Relaxed structures: RuAl2

In RuAl2, a fraction x of the Ru atoms was replaced by Fe. Every composition used one cell of 12 atoms with 4 of these sites, and the atoms and the lattice relaxed.

FeRu3Al8 (Immm), relaxed in PBEsol (VASP) (doubtful: it relaxed to a cell whose proportions differ from the given one's by over 8%):
{"group": "Immm", "cell": {"a": 4.373, "b": 8.422, "c": 8.744}, "sites": [["Al", "4g", 0, 0.3409, 0], ["Al", "4h", 0, 0.343, 0.5], ["Al", "8l", 0, 0.1576, 0.2462], ["Fe", "2a", 0, 0, 0], ["Ru", "2c", 0, 0, 0.5], ["Ru", "4j", 0, 0.5, 0.2506]]}

FeRu3Al8 (Immm), relaxed in LDA (GPAW):
{"group": "Immm", "cell": {"a": 4.346, "b": 8.346, "c": 8.689}, "sites": [["Al", "4g", 0, 0.3405, 0], ["Al", "4h", 0, 0.3431, 0.5], ["Al", "8l", 0, 0.1576, 0.2459], ["Fe", "2a", 0, 0, 0], ["Ru", "2c", 0, 0, 0.5], ["Ru", "4j", 0, 0.5, 0.2503]]}

FeRuAl4 (Cmmm), relaxed in r2SCAN (VASP):
{"group": "Cmmm", "cell": {"a": 4.321, "b": 8.442, "c": 4.322}, "sites": [["Al", "4i", 0, 0.3434, 0], ["Al", "4j", 0, 0.1568, 0.5], ["Fe", "2c", 0, 0.5, 0.5], ["Ru", "2a", 0, 0, 0]]}

FeRuAl4 (Cmmm), relaxed in PBEsol (VASP) (doubtful: it relaxed to a cell whose proportions differ from the given one's by over 8%):
{"group": "Cmmm", "cell": {"a": 4.326, "b": 8.427, "c": 4.326}, "sites": [["Al", "4i", 0, 0.3437, 0], ["Al", "4j", 0, 0.1568, 0.5], ["Fe", "2c", 0, 0.5, 0.5], ["Ru", "2a", 0, 0, 0]]}

FeRuAl4 (Cmmm), relaxed in LDA (GPAW):
{"group": "Cmmm", "cell": {"a": 4.297, "b": 8.349, "c": 4.297}, "sites": [["Al", "4i", 0, 0.3438, 0], ["Al", "4j", 0, 0.157, 0.5], ["Fe", "2c", 0, 0.5, 0.5], ["Ru", "2a", 0, 0, 0]]}

Fe3RuAl8 (Immm), relaxed in PBEsol (VASP) (doubtful: it relaxed to a cell whose proportions differ from the given one's by over 8%):
{"group": "Immm", "cell": {"a": 4.268, "b": 8.446, "c": 8.533}, "sites": [["Al", "4g", 0, 0.3467, 0], ["Al", "4h", 0, 0.3441, 0.5], ["Al", "8l", 0, 0.1547, 0.2542], ["Fe", "2c", 0, 0, 0.5], ["Fe", "4j", 0, 0.5, 0.249], ["Ru", "2a", 0, 0, 0]]}

Fe3RuAl8 (Immm), relaxed in LDA (GPAW):
{"group": "Immm", "cell": {"a": 4.238, "b": 8.364, "c": 8.472}, "sites": [["Al", "4g", 0, 0.347, 0], ["Al", "4h", 0, 0.344, 0.5], ["Al", "8l", 0, 0.1547, 0.2545], ["Fe", "2c", 0, 0, 0.5], ["Fe", "4j", 0, 0.5, 0.2491], ["Ru", "2a", 0, 0, 0]]}
